Crystal record: Sb2OS2 (P4/nmm)

Sb2OS2 was built from As2OSe2 (P4/nmm; itself made from Bi2OS2 by substitution) by replacing As by Sb, then replacing Se by S.

Structure relaxed by PBE+D3(BJ) in the program VASP. Also run on that structure: the hybrid HSE06@PBE (GPAW).

Computing times, on virtual CPUs of a shared server
Method | k-points | One run
PBE+D3(BJ) (VASP) | 8×8×2 | not given
HSE06@PBE (GPAW) | 5×5×1 | 3 min on 4 CPUs
One run is the wall time to compute the 10-atom cell from scratch, at fixed geometry with those k-points, plus any analysis of its bands, orbitals and charges, which differs between methods.

The formation energy's elemental references include the S8 molecule.

The crystal is tetragonal (P4/nmm). Its primitive cell in POSCAR format:
Sb2OS2
1.0
3.8324 0 0
0 0 -3.8324
0 13.3742 0
O Sb S
2 4 4
Direct
0 0 0.5
0.5 0.5 0.5
0 0.5 0.8692
0.5 0 0.1308
0.5 0 0.5924
0 0.5 0.4076
0.5 0 0.8876
0 0.5 0.1124
0 0.5 0.688
0.5 0 0.312

Property | Method and value
Band gap (eV) | HSE06@PBE gives 0.35
Formation energy (eV/atom) | PBE+D3(BJ) gives −0.691
Volume per atom (Å³) | PBE+D3(BJ) gives 19.64